Relaxed structures: RuCoNiSi6

Films of RuCoNiSi6 with (100) faces were cut to different thicknesses. Each has the bulk's composition, and bare surfaces. Indices refer to the conventional cell of the ordered crystal (Imm2). The in-plane lattice was held at the bulk's, and all atoms relaxed.

RuCoNiSi6 (Imm2), relaxed in PBE (VASP):
{"group": "Imm2", "cell": {"a": 3.822, "b": 5.576, "c": 11.591}, "sites": [["Co", "2a", 0, 0, 0.3368], ["Ni", "2a", 0, 0, 0.997], ["Ru", "2a", 0, 0, 0.6659], ["Si", "4d", 0, 0.2287, 0.1693], ["Si", "4d", 0, 0.2555, 0.4947], ["Si", "4d", 0, 0.2612, 0.8361]]}

The (100) surface of RuCoNiSi6 (Imm2), 3.8 Å film, relaxed in PBE (VASP):
18
Lattice="5.5754 0 0 0 11.5916 0 0 0 14.9112" pbc="T T F"
Ni 2.788 5.762 6.393
Ru 2.788 9.689 6.356
Co 2.788 1.937 6.522
Si 1.331 7.678 6.521
Si 4.244 7.678 6.521
Si 1.279 0.081 6.578
Si 4.296 0.081 6.578
Si 1.464 3.832 6.718
Si 4.111 3.832 6.718
Si 1.323 9.628 8.193
Si 4.252 9.628 8.193
Si 1.508 5.877 8.334
Si 4.067 5.877 8.334
Si 1.457 1.882 8.391
Si 4.119 1.882 8.391
Co 0 7.733 8.39
Ni 0 11.557 8.518
Ru 0 3.894 8.555

The (100) surface of RuCoNiSi6 (Imm2), 5.7 Å film, relaxed in PBE (VASP):
27
Lattice="5.5754 0 0 0 11.5916 0 0 0 16.8224" pbc="T T F"
Si 1.183 0.071 6.415
Si 4.393 0.071 6.415
Co 2.788 1.754 6.518
Si 1.545 3.713 6.549
Si 4.031 3.713 6.549
Ru 2.788 9.821 6.459
Ni 2.788 5.758 6.56
Si 1.499 7.764 6.634
Si 4.076 7.764 6.634
Ni 0 0.051 8.411
Si 1.455 1.846 8.411
Si 4.12 1.846 8.411
Ru 0 3.888 8.411
Si 1.388 5.867 8.411
Si 4.187 5.867 8.411
Co 0 7.772 8.411
Si 1.384 9.755 8.411
Si 4.192 9.755 8.411
Si 1.499 7.764 10.189
Si 4.076 7.764 10.189
Co 2.788 1.754 10.304
Si 1.545 3.713 10.273
Si 4.031 3.713 10.273
Ni 2.788 5.758 10.263
Si 1.183 0.071 10.407
Si 4.393 0.071 10.407
Ru 2.788 9.821 10.364

The (100) surface of RuCoNiSi6 (Imm2), 7.6 Å film, relaxed in PBE (VASP):
36
Lattice="5.5754 0 0 0 11.5916 0 0 0 18.7336" pbc="T T F"
Ni 2.788 5.768 6.41
Ru 2.788 9.83 6.407
Si 1.469 7.768 6.492
Si 4.106 7.768 6.492
Si 1.195 0.078 6.582
Si 4.381 0.078 6.582
Co 2.788 1.766 6.604
Si 1.568 3.722 6.565
Si 4.007 3.722 6.565
Si 1.397 5.878 8.272
Si 4.178 5.878 8.272
Co 0 7.739 8.297
Si 1.364 9.659 8.328
Si 4.211 9.659 8.328
Ru 0 3.881 8.376
Si 1.451 1.874 8.497
Si 4.124 1.874 8.497
Ni 0 -0.001 8.619
Ni 2.788 5.795 10.114
Si 1.337 7.669 10.236
Si 4.239 7.669 10.236
Co 2.788 1.944 10.436
Si 1.423 3.863 10.405
Si 4.152 3.863 10.405
Ru 2.788 9.677 10.357
Si 1.391 0.082 10.462
Si 4.185 0.082 10.462
Co 0 7.562 12.13
Si 1.319 1.972 12.241
Si 4.257 1.972 12.241
Si 1.593 5.873 12.151
Si 3.982 5.873 12.151
Si 1.22 9.517 12.168
Si 4.356 9.517 12.168
Ru 0 4.034 12.326
Ni 0 11.563 12.323
